Relaxed structures: CdZnW2O8

One point defect at a time was put into CdZnW2O8: W vacancy (6-fold site); H interstitial. The perfect cell has 24 atoms. Its lattice was held, and the atoms relaxed.

CdZnW2O8 (P2), relaxed in PBEsol (VASP):
{"group": "P2", "cell": {"a": 4.838, "b": 5.842, "c": 5.004, "beta": 91.02}, "sites": [["Cd", "1d", 0.5, 0.6784, 0.5], ["O", "2e", 0.1992, 0.9055, 0.6894], ["O", "2e", 0.2185, 0.1075, 0.1906], ["O", "2e", 0.2506, 0.6245, 0.1282], ["O", "2e", 0.252, 0.3657, 0.6596], ["W", "1a", 0, 0.8256, 0], ["W", "1b", 0, 0.1798, 0.5], ["Zn", "1c", 0.5, 0.3096, 0]]}

A neutral W vacancy (6-fold site) in CdZnW2O8 (P2), 24-atom cell, spin-polarized, relaxed in PBEsol (VASP):
23
Lattice="-4.7668 0 -4.9865 4.9091 0 -5.0207 -4.8379 -5.8425 0.0171" pbc="T T T"
O -0.946 -0.552 -8.466
Cd -2.346 -1.906 -7.414
O 1.159 -0.552 -6.545
O -3.518 -3.523 -6.353
O -0.991 -5.243 -5.977
O -1.031 -2.237 -5.663
O -5.93 -5.356 -5.554
W 0.179 -0.985 -5.108
Zn -2.348 -4.165 -4.995
Zn -7.186 -3.891 -4.978
W -4.874 -0.985 -4.882
O -8.442 -5.356 -4.402
O -3.665 -2.237 -4.327
O 1.317 -2.195 -4.309
O -3.705 -5.243 -4.013
O -1.177 -3.523 -3.637
O -0.874 -0.545 -3.434
O -6.043 -3.695 -3.218
Cd -2.349 -1.906 -2.576
W -4.802 -4.787 -2.485
O -3.561 -3.695 -1.751
O 0.945 -0.545 -1.57
O -1.246 -2.195 -0.695

A neutral H interstitial in CdZnW2O8 (P2), 24-atom cell, spin-polarized, relaxed in PBEsol (VASP):
25
Lattice="-4.7668 0 -4.9865 4.9091 0 -5.0207 -4.8379 -5.8425 0.0171" pbc="T T T"
O -3.599 -5.316 -9.066
O -0.797 -0.591 -8.365
Cd -2.312 -1.919 -7.521
W -4.58 -4.971 -7.362
O -3.449 -3.765 -6.659
O -3.791 -0.644 -6.512
O 1.143 -0.615 -6.43
O -0.964 -5.253 -5.886
O -5.776 -5.261 -5.834
O -1.17 -2.194 -5.633
O -5.963 -2.227 -5.513
Zn -7.161 -4.089 -4.925
Zn -2.409 -4.14 -4.927
W -4.696 -1.07 -4.912
W -0.003 -1.03 -4.926
O -3.536 -2.293 -4.271
O 1.15 -2.302 -4.289
O -3.718 -5.308 -3.947
H -0.371 -3.234 -3.949
O -1.053 -3.704 -3.389
O -0.964 -0.593 -3.366
O -5.992 -3.757 -3.223
W -4.816 -4.848 -2.399
Cd -2.354 -1.998 -2.395
O -3.57 -3.777 -1.636
